Hexagonal TiNb2N3 from first principles

TiNb2N3 was modelled from TiW2N3 (P-6m2; itself made from WN by substitution) by replacing W by Nb.

Method
Structure relaxed by PBEsol in a DFT program. Relaxed separately: the machine-learned potential MACE-MPA-0.

Computing times, on virtual CPUs of a shared Intel Xeon (Granite Rapids) server
Method | k-points | One run
PBEsol | 14×14×4 | 30 s on 1 CPU
r2SCAN | 14×14×4 | 26 s on 1 CPU
MACE-MPA-0 | n/a | under 1 s on 1 CPU
One run is the wall time to compute the 6-atom cell from scratch, at fixed geometry with those k-points, plus any analysis of its bands, orbitals and charges, which differs between methods.

The plasma energy is the unscreened one, from the bands' slopes on the Fermi surface, which was sampled on a fine grid of its own, and not on the k-mesh. It is not the plasmon's energy, which is shifted by transitions between bands. Among metals that have been measured, Drude fits to optical data mostly come within 10% of such values for simple and noble metals. They are up to about 40% lower for transition metals and their compounds, and lower still for strongly correlated ones. The mean over directions is a root mean square, and can be far from the value in any one direction: here the values in the basal plane and along c differ by a factor of up to 2.3.

Structure
The crystal is hexagonal (P-6m2). Its primitive cell in extended XYZ format, in Å:
6
Lattice="2.9165 0 0 -1.4583 2.5258 0 0 0 8.3745" pbc="T T T"
N 1.458 0.842 5.546
N 1.458 0.842 0
N 1.458 0.842 2.829
Ti 0 0 4.187
Nb 0 0 6.942
Nb 0 0 1.432

Stability
At 0 K, PBEsol finds no imaginary vibration in a supercell of 108 atoms.

Properties
Property | Method and value
Formation energy (eV/atom) | PBEsol gives −1.423, MACE-MPA-0 gives −1.209
Volume per atom (Å³) | PBEsol gives 10.28, MACE-MPA-0 gives 10.57
Drude plasma energy (mean over directions), in eV | PBEsol gives 2.76

It has no band gap in PBEsol, and the states at the Fermi level are mainly Ti d and Nb d.